Relaxed structures: HfTiPd2W2

A uniaxial stress strained HfTiPd2W2 along [010]. Positive strain is tensile. Indices refer to the conventional cell of the ordered crystal (Imm2). On the cubic axes of the simpler crystal in which Pd and W aren't told apart, [010] is of the type <110>. The atoms and the rest of the lattice relaxed, so that the only stress is the imposed one.

HfTiPd2W2 (Imm2), relaxed in rev-vdW-DF2 (VASP):
{"group": "Imm2", "cell": {"a": 5.033, "b": 5.196, "c": 7.77}, "sites": [["Hf", "2a", 0, 0, 0.9969], ["Pd", "4d", 0, 0.2464, 0.3699], ["Ti", "2b", 0, 0.5, 0.7646], ["W", "4c", 0.2481, 0, 0.6243]]}

HfTiPd2W2 (Imm2), relaxed in mBEEF (VASP):
{"group": "Imm2", "cell": {"a": 4.999, "b": 5.163, "c": 7.714}, "sites": [["Hf", "2a", 0, 0, 0.9964], ["Pd", "4d", 0, 0.2465, 0.3706], ["Ti", "2b", 0, 0.5, 0.7638], ["W", "4c", 0.249, 0, 0.6243]]}

HfTiPd2W2 (Imm2), relaxed in HSE12s (our DFT code):
{"group": "Imm2", "cell": {"a": 5.002, "b": 5.205, "c": 7.793}, "sites": [["Hf", "2a", 0, 0, 0.9976], ["Pd", "4d", 0, 0.2453, 0.3678], ["Ti", "2b", 0, 0.5, 0.7693], ["W", "4c", 0.2479, 0, 0.6237]]}

HfTiPd2W2 (Imm2), +0.75% uniaxial strain along [010], relaxed in r2SCAN (our DFT code):
{"group": "Imm2", "cell": {"a": 5.043, "b": 5.244, "c": 7.752}, "sites": [["Hf", "2a", 0, 0, 0.9963], ["Pd", "4d", 0, 0.246, 0.3696], ["Ti", "2b", 0, 0.5, 0.7664], ["W", "4c", 0.2485, 0, 0.6241]]}

HfTiPd2W2 (Imm2), +0.75% uniaxial strain along [010], relaxed in PBEsol (our DFT code):
{"group": "Imm2", "cell": {"a": 5.03, "b": 5.213, "c": 7.682}, "sites": [["Hf", "2a", 0, 0, 0.9968], ["Pd", "4d", 0, 0.2463, 0.37], ["Ti", "2b", 0, 0.5, 0.7649], ["W", "4c", 0.2487, 0, 0.6241]]}

HfTiPd2W2 (Imm2), +0.75% uniaxial strain along [010], relaxed in rev-vdW-DF2 (VASP):
{"group": "Imm2", "cell": {"a": 5.029, "b": 5.235, "c": 7.743}, "sites": [["Hf", "2a", 0, 0, 0.9971], ["Pd", "4d", 0, 0.2461, 0.3697], ["Ti", "2b", 0, 0.5, 0.765], ["W", "4c", 0.2483, 0, 0.6242]]}

HfTiPd2W2 (Imm2), +0.75% uniaxial strain along [010], relaxed in mBEEF (VASP):
{"group": "Imm2", "cell": {"a": 4.996, "b": 5.202, "c": 7.688}, "sites": [["Hf", "2a", 0, 0, 0.9965], ["Pd", "4d", 0, 0.2462, 0.3705], ["Ti", "2b", 0, 0.5, 0.7639], ["W", "4c", 0.2491, 0, 0.6243]]}

HfTiPd2W2 (Imm2), +1.5% uniaxial strain along [010], relaxed in r2SCAN (our DFT code):
{"group": "Imm2", "cell": {"a": 5.039, "b": 5.283, "c": 7.727}, "sites": [["Hf", "2a", 0, 0, 0.9965], ["Pd", "4d", 0, 0.2456, 0.3693], ["Ti", "2b", 0, 0.5, 0.7669], ["W", "4c", 0.2486, 0, 0.624]]}

HfTiPd2W2 (Imm2), +1.5% uniaxial strain along [010], relaxed in PBEsol (our DFT code):
{"group": "Imm2", "cell": {"a": 5.027, "b": 5.251, "c": 7.656}, "sites": [["Hf", "2a", 0, 0, 0.997], ["Pd", "4d", 0, 0.246, 0.3698], ["Ti", "2b", 0, 0.5, 0.7653], ["W", "4c", 0.2488, 0, 0.624]]}

HfTiPd2W2 (Imm2), +1.5% uniaxial strain along [010], relaxed in rev-vdW-DF2 (VASP):
{"group": "Imm2", "cell": {"a": 5.026, "b": 5.274, "c": 7.716}, "sites": [["Hf", "2a", 0, 0, 0.9974], ["Pd", "4d", 0, 0.2458, 0.3695], ["Ti", "2b", 0, 0.5, 0.7653], ["W", "4c", 0.2484, 0, 0.6241]]}

HfTiPd2W2 (Imm2), +1.5% uniaxial strain along [010], relaxed in mBEEF (VASP):
{"group": "Imm2", "cell": {"a": 4.993, "b": 5.241, "c": 7.662}, "sites": [["Hf", "2a", 0, 0, 0.9966], ["Pd", "4d", 0, 0.2459, 0.3704], ["Ti", "2b", 0, 0.5, 0.7639], ["W", "4c", 0.2492, 0, 0.6243]]}

HfTiPd2W2 (Imm2), +2.25% uniaxial strain along [010], relaxed in r2SCAN (our DFT code):
{"group": "Imm2", "cell": {"a": 5.035, "b": 5.322, "c": 7.701}, "sites": [["Hf", "2a", 0, 0, 0.0033], ["Pd", "4d", 0, 0.2452, 0.6309], ["Ti", "2b", 0, 0.5, 0.2327], ["W", "4c", 0.2488, 0, 0.3761]]}

HfTiPd2W2 (Imm2), +2.25% uniaxial strain along [010], relaxed in PBEsol (our DFT code):
{"group": "Imm2", "cell": {"a": 5.024, "b": 5.29, "c": 7.629}, "sites": [["Hf", "2a", 0, 0, 0.0028], ["Pd", "4d", 0, 0.2456, 0.6304], ["Ti", "2b", 0, 0.5, 0.2342], ["W", "4c", 0.249, 0, 0.3761]]}

HfTiPd2W2 (Imm2), +2.25% uniaxial strain along [010], relaxed in rev-vdW-DF2 (VASP):
{"group": "Imm2", "cell": {"a": 5.023, "b": 5.313, "c": 7.689}, "sites": [["Hf", "2a", 0, 0, 0.0024], ["Pd", "4d", 0, 0.2454, 0.6307], ["Ti", "2b", 0, 0.5, 0.2343], ["W", "4c", 0.2486, 0, 0.376]]}

HfTiPd2W2 (Imm2), +2.25% uniaxial strain along [010], relaxed in mBEEF (VASP):
{"group": "Imm2", "cell": {"a": 4.989, "b": 5.28, "c": 7.635}, "sites": [["Hf", "2a", 0, 0, 0.0032], ["Pd", "4d", 0, 0.2455, 0.6296], ["Ti", "2b", 0, 0.5, 0.2363], ["W", "4c", 0.2493, 0, 0.3756]]}

HfTiPd2W2 (Imm2), +2.25% uniaxial strain along [010], relaxed in HSE12s (our DFT code):
{"group": "Imm2", "cell": {"a": 4.991, "b": 5.322, "c": 7.721}, "sites": [["Hf", "2a", 0, 0, 0.0011], ["Pd", "4d", 0, 0.2447, 0.6327], ["Ti", "2b", 0, 0.5, 0.2298], ["W", "4c", 0.2487, 0, 0.3769]]}

HfTiPd2W2 (Imm2), +2.25% uniaxial strain along [010], relaxed in HSE06 (our DFT code):
{"group": "Imm2", "cell": {"a": 5.0, "b": 5.326, "c": 7.731}, "sites": [["Hf", "2a", 0, 0, 0.0019], ["Pd", "4d", 0, 0.2437, 0.6334], ["Ti", "2b", 0, 0.5, 0.2285], ["W", "4c", 0.2482, 0, 0.3764]]}

HfTiPd2W2 (Imm2), +2.25% uniaxial strain along [010], other dimensions held, relaxed in r2SCAN (our DFT code):
{"group": "Imm2", "cell": {"a": 5.046, "b": 5.322, "c": 7.778}, "sites": [["Hf", "2a", 0, 0, 0.9964], ["Pd", "4d", 0, 0.2451, 0.3686], ["Ti", "2b", 0, 0.5, 0.7687], ["W", "4c", 0.2486, 0, 0.6239]]}

HfTiPd2W2 (Imm2), +2.25% uniaxial strain along [010], other dimensions held, relaxed in PBEsol (our DFT code):
{"group": "Imm2", "cell": {"a": 5.033, "b": 5.29, "c": 7.708}, "sites": [["Hf", "2a", 0, 0, 0.9968], ["Pd", "4d", 0, 0.2454, 0.3691], ["Ti", "2b", 0, 0.5, 0.7672], ["W", "4c", 0.2489, 0, 0.6239]]}

HfTiPd2W2 (Imm2), +2.25% uniaxial strain along [010], other dimensions held, relaxed in rev-vdW-DF2 (VASP):
{"group": "Imm2", "cell": {"a": 5.033, "b": 5.313, "c": 7.77}, "sites": [["Hf", "2a", 0, 0, 0.9973], ["Pd", "4d", 0, 0.2453, 0.3688], ["Ti", "2b", 0, 0.5, 0.767], ["W", "4c", 0.2485, 0, 0.624]]}

HfTiPd2W2 (Imm2), +2.25% uniaxial strain along [010], other dimensions held, relaxed in mBEEF (VASP):
{"group": "Imm2", "cell": {"a": 4.999, "b": 5.28, "c": 7.714}, "sites": [["Hf", "2a", 0, 0, 0.9966], ["Pd", "4d", 0, 0.2452, 0.3689], ["Ti", "2b", 0, 0.5, 0.7678], ["W", "4c", 0.2492, 0, 0.6239]]}
